Relaxed structures: TiSiC2

One point defect at a time was put into TiSiC2: Ti-on-Si antisite (site 1 of 2); C-on-Si antisite (site 2 of 2); Si-on-Ti antisite (site 2 of 2). The perfect cell has 32 atoms. Its lattice was held, and the atoms relaxed.

TiSiC2 (P3m1), relaxed in r2SCAN (VASP):
{"group": "P3m1", "cell": {"a": 3.201, "c": 10.557}, "sites": [["C", "1a", 0, 0, 0.2334], ["C", "1b", "1/3", "2/3", 0.0008], ["C", "1b", "1/3", "2/3", 0.4991], ["C", "1c", "2/3", "1/3", 0.7666], ["Si", "1a", 0, 0, 0.057], ["Si", "1b", "1/3", "2/3", 0.8188], ["Ti", "1b", "1/3", "2/3", 0.3039], ["Ti", "1c", "2/3", "1/3", 0.5686]]}

A neutral Ti-on-Si antisite (site 1 of 2) in TiSiC2 (P3m1), 32-atom cell, relaxed in r2SCAN (VASP):
{"group": "P3m1", "cell": {"a": 6.403, "c": 10.557}, "sites": [["C", "1a", 0, 0, 0.7564], ["C", "1b", "1/3", "2/3", 0.237], ["C", "1c", "2/3", "1/3", 0.5015], ["C", "1c", "2/3", "1/3", 0.9987], ["C", "3d", 0.1665, 0.333, 0.5], ["C", "3d", 0.1747, 0.3494, 0.0019], ["C", "3d", 0.3335, 0.1668, 0.2333], ["C", "3d", 0.5, 0, 0.7669], ["Si", "1c", "2/3", "1/3", 0.1807], ["Si", "3d", 0.0022, 0.5011, 0.9435], ["Si", "3d", 0.1673, 0.3347, 0.1823], ["Ti", "1a", 0, 0, 0.9441], ["Ti", "1b", "1/3", "2/3", 0.4318], ["Ti", "1c", "2/3", "1/3", 0.6961], ["Ti", "3d", 0.168, 0.3361, 0.6947], ["Ti", "3d", 0.3335, 0.1668, 0.4314]]}

A neutral Ti-on-Si antisite (site 1 of 2) in TiSiC2 (P3m1), 32-atom cell, relaxed in PBE (GPAW):
{"group": "P3m1", "cell": {"a": 6.433, "c": 10.603}, "sites": [["C", "1a", 0, 0, 0.5012], ["C", "1a", 0, 0, 0.9987], ["C", "1b", "1/3", "2/3", 0.756], ["C", "1c", "2/3", "1/3", 0.2375], ["C", "3d", 0.0004, 0.5002, 0.4999], ["C", "3d", 0.1665, 0.3331, 0.234], ["C", "3d", 0.333, 0.1665, 0.7662], ["C", "3d", 0.5076, 0.0151, 0.0016], ["Si", "1a", 0, 0, 0.1813], ["Si", "3d", 0.3352, 0.1676, 0.9434], ["Si", "3d", 0.5006, 0.0011, 0.1828], ["Ti", "1a", 0, 0, 0.6953], ["Ti", "1b", "1/3", "2/3", 0.9433], ["Ti", "1c", "2/3", "1/3", 0.4323], ["Ti", "3d", 0.1666, 0.3332, 0.4318], ["Ti", "3d", 0.5014, 0.0028, 0.6943]]}

A neutral C-on-Si antisite (site 2 of 2) in TiSiC2 (P3m1), 32-atom cell, relaxed in r2SCAN (VASP):
{"group": "P3m1", "cell": {"a": 6.403, "c": 10.557}, "sites": [["C", "1a", 0, 0, 0.0178], ["C", "1a", 0, 0, 0.1712], ["C", "1a", 0, 0, 0.5024], ["C", "1b", "1/3", "2/3", 0.7662], ["C", "1c", "2/3", "1/3", 0.2317], ["C", "3d", 0.0003, 0.5001, 0.4993], ["C", "3d", 0.0006, 0.5003, 0.9994], ["C", "3d", 0.1513, 0.3027, 0.2289], ["C", "3d", 0.3305, 0.1652, 0.7701], ["Si", "1b", "1/3", "2/3", 0.9431], ["Si", "3d", 0.3314, 0.1657, 0.9473], ["Si", "3d", 0.5024, 0.0048, 0.1801], ["Ti", "1a", 0, 0, 0.6963], ["Ti", "1c", "2/3", "1/3", 0.4295], ["Ti", "3d", 0.1644, 0.3289, 0.4286], ["Ti", "3d", 0.5003, 0.0005, 0.6961]]}

A neutral C-on-Si antisite (site 2 of 2) in TiSiC2 (P3m1), 32-atom cell, relaxed in PBE (GPAW):
{"group": "P3m1", "cell": {"a": 6.433, "c": 10.603}, "sites": [["C", "1a", 0, 0, 0.0192], ["C", "1a", 0, 0, 0.1716], ["C", "1a", 0, 0, 0.5023], ["C", "1b", "1/3", "2/3", 0.7654], ["C", "1c", "2/3", "1/3", 0.2323], ["C", "3d", 0.0004, 0.5002, 0.4988], ["C", "3d", 0.0008, 0.5004, 0.9995], ["C", "3d", 0.1489, 0.2979, 0.2291], ["C", "3d", 0.3305, 0.1653, 0.7697], ["Si", "1b", "1/3", "2/3", 0.9431], ["Si", "3d", 0.3308, 0.1654, 0.9476], ["Si", "3d", 0.5023, 0.0047, 0.1808], ["Ti", "1a", 0, 0, 0.6959], ["Ti", "1c", "2/3", "1/3", 0.4297], ["Ti", "3d", 0.1643, 0.3286, 0.4286], ["Ti", "3d", 0.5003, 0.0006, 0.6953]]}

A neutral Si-on-Ti antisite (site 2 of 2) in TiSiC2 (P3m1), 32-atom cell, relaxed in r2SCAN (VASP):
{"group": "P3m1", "cell": {"a": 6.403, "c": 10.557}, "sites": [["C", "1a", 0, 0, 0.0001], ["C", "1a", 0, 0, 0.5147], ["C", "1b", "1/3", "2/3", 0.7662], ["C", "1c", "2/3", "1/3", 0.2336], ["C", "3d", 0.1665, 0.333, 0.2348], ["C", "3d", 0.3166, 0.1583, 0.7625], ["C", "3d", 0.5, 0, 0.5014], ["C", "3d", 0.5004, 0.0007, 0.9979], ["Si", "1a", 0, 0, 0.1809], ["Si", "1a", 0, 0, 0.6962], ["Si", "1b", "1/3", "2/3", 0.9425], ["Si", "3d", 0.3302, 0.1651, 0.9406], ["Si", "3d", 0.5003, 0.0005, 0.1806], ["Ti", "1c", "2/3", "1/3", 0.4315], ["Ti", "3d", 0.0007, 0.5003, 0.6962], ["Ti", "3d", 0.1657, 0.3314, 0.4334]]}

A neutral Si-on-Ti antisite (site 2 of 2) in TiSiC2 (P3m1), 32-atom cell, relaxed in PBE (GPAW):
{"group": "P3m1", "cell": {"a": 6.433, "c": 10.603}, "sites": [["C", "1a", 0, 0, 0.514], ["C", "1a", 0, 0, 0], ["C", "1b", "1/3", "2/3", 0.7655], ["C", "1c", "2/3", "1/3", 0.2343], ["C", "3d", 0, 0.5, 0.5013], ["C", "3d", 0.1665, 0.3331, 0.2354], ["C", "3d", 0.3173, 0.1587, 0.762], ["C", "3d", 0.5004, 0.0007, 0.998], ["Si", "1a", 0, 0, 0.1814], ["Si", "1a", 0, 0, 0.6957], ["Si", "1b", "1/3", "2/3", 0.9425], ["Si", "3d", 0.3304, 0.1652, 0.9406], ["Si", "3d", 0.5003, 0.0005, 0.1812], ["Ti", "1c", "2/3", "1/3", 0.432], ["Ti", "3d", 0.0006, 0.5003, 0.6956], ["Ti", "3d", 0.1657, 0.3314, 0.4336]]}
